Relaxed structures: TlGaSe2

In TlGaSe2, a fraction x of the Ga atoms was replaced by Al. Every composition used one cell of 8 atoms with 2 of these sites, and the atoms and the lattice relaxed.

TlGaSe2 (I4/mcm), relaxed in BLYP (VASP):
{"group": "I4/mcm", "cell": {"a": 8.566, "c": 6.703}, "sites": [["Ga", "4b", 0, 0.5, 0.25], ["Se", "8h", 0.1539, 0.3461, 0], ["Tl", "4a", 0, 0, 0.25]]}

TlGaSe2 (I4/mcm), relaxed in r2SCAN+rVV10 (VASP):
{"group": "I4/mcm", "cell": {"a": 8.03, "c": 6.429}, "sites": [["Ga", "4b", 0, 0.5, 0.25], ["Se", "8h", 0.1614, 0.3386, 0], ["Tl", "4a", 0, 0, 0.25]]}

TlGaSe2 (I4/mcm), relaxed in MS0 (VASP):
{"group": "I4/mcm", "cell": {"a": 8.199, "c": 6.431}, "sites": [["Ga", "4b", 0, 0.5, 0.25], ["Se", "8h", 0.1581, 0.3419, 0], ["Tl", "4a", 0, 0, 0.25]]}

TlGaSe2 (I4/mcm), relaxed in PBEsol0 (VASP):
{"group": "I4/mcm", "cell": {"a": 7.966, "c": 6.383}, "sites": [["Ga", "4b", 0, 0.5, 0.25], ["Se", "8h", 0.1613, 0.3387, 0], ["Tl", "4a", 0, 0, 0.25]]}

TlGaSe2 (I4/mcm), relaxed in HSE06 (VASP):
{"group": "I4/mcm", "cell": {"a": 8.15, "c": 6.475}, "sites": [["Ga", "4b", 0, 0.5, 0.25], ["Se", "8h", 0.1582, 0.3418, 0], ["Tl", "4a", 0, 0, 0.25]]}

TlGaSe2 (I4/mcm), relaxed in PBEsol+D3 (SIESTA):
{"group": "I4/mcm", "cell": {"a": 7.921, "c": 6.406}, "sites": [["Ga", "4b", 0, 0.5, 0.25], ["Se", "8h", 0.1665, 0.3335, 0], ["Tl", "4a", 0, 0, 0.25]]}

Tl2AlGaSe4 (I-42m), relaxed in BLYP (VASP):
{"group": "I-42m", "cell": {"a": 8.579, "c": 6.635}, "sites": [["Al", "2b", 0, 0, 0.5], ["Ga", "2a", 0, 0, 0], ["Se", "8i", 0.1524, 0.1524, 0.7452], ["Tl", "4c", 0, 0.5, 0]]}

Tl2AlGaSe4 (I-42m), relaxed in r2SCAN+rVV10 (VASP):
{"group": "I-42m", "cell": {"a": 8.06, "c": 6.387}, "sites": [["Al", "2b", 0, 0, 0.5], ["Ga", "2a", 0, 0, 0], ["Se", "8i", 0.1602, 0.1602, 0.7477], ["Tl", "4c", 0, 0.5, 0]]}

Tl2AlGaSe4 (I-42m), relaxed in MS0 (VASP):
{"group": "I-42m", "cell": {"a": 8.207, "c": 6.407}, "sites": [["Al", "2b", 0, 0, 0.5], ["Ga", "2a", 0, 0, 0], ["Se", "8i", 0.1571, 0.1571, 0.7472], ["Tl", "4c", 0, 0.5, 0]]}

Tl2AlGaSe4 (I-42m), relaxed in PBEsol0 (VASP):
{"group": "I-42m", "cell": {"a": 7.984, "c": 6.348}, "sites": [["Al", "2b", 0, 0, 0.5], ["Ga", "2a", 0, 0, 0], ["Se", "8i", 0.1607, 0.1607, 0.7484], ["Tl", "4c", 0, 0.5, 0]]}

Tl2AlGaSe4 (I-42m), relaxed in HSE06 (VASP):
{"group": "I-42m", "cell": {"a": 8.166, "c": 6.428}, "sites": [["Al", "2b", 0, 0, 0.5], ["Ga", "2a", 0, 0, 0], ["Se", "8i", 0.1574, 0.1574, 0.7474], ["Tl", "4c", 0, 0.5, 0]]}

Tl2AlGaSe4 (I-42m), relaxed in PBEsol+D3 (SIESTA):
{"group": "I-42m", "cell": {"a": 7.939, "c": 6.37}, "sites": [["Al", "2b", 0, 0, 0.5], ["Ga", "2a", 0, 0, 0], ["Se", "8i", 0.1655, 0.1655, 0.7476], ["Tl", "4c", 0, 0.5, 0]]}

TlAlSe2 (I4/mcm), unstable to distortion according to a learned potential, relaxed in PBEsol (GPAW):
{"group": "I4/mcm", "cell": {"a": 7.981, "c": 6.324}, "sites": [["Al", "4b", 0, 0.5, 0.25], ["Se", "8h", 0.1628, 0.3372, 0], ["Tl", "4a", 0, 0, 0.25]]}

TlAlSe2 (I4/mcm), unstable to distortion according to a learned potential, relaxed in r2SCAN+rVV10 (VASP):
{"group": "I4/mcm", "cell": {"a": 8.085, "c": 6.35}, "sites": [["Al", "4b", 0, 0.5, 0.25], ["Se", "8h", 0.159, 0.341, 0], ["Tl", "4a", 0, 0, 0.25]]}

TlAlSe2 (I4/mcm), unstable to distortion according to a learned potential, relaxed in MS0 (VASP):
{"group": "I4/mcm", "cell": {"a": 8.211, "c": 6.393}, "sites": [["Al", "4b", 0, 0.5, 0.25], ["Se", "8h", 0.1559, 0.3441, 0], ["Tl", "4a", 0, 0, 0.25]]}

TlAlSe2 (I4/mcm), unstable to distortion according to a learned potential, relaxed in HSE06 (VASP):
{"group": "I4/mcm", "cell": {"a": 8.183, "c": 6.389}, "sites": [["Al", "4b", 0, 0.5, 0.25], ["Se", "8h", 0.1564, 0.3436, 0], ["Tl", "4a", 0, 0, 0.25]]}

TlAlSe2 (I4/mcm), unstable to distortion according to a learned potential, relaxed in PBEsol+D3 (SIESTA):
{"group": "I4/mcm", "cell": {"a": 7.953, "c": 6.341}, "sites": [["Al", "4b", 0, 0.5, 0.25], ["Se", "8h", 0.1643, 0.3357, 0], ["Tl", "4a", 0, 0, 0.25]]}
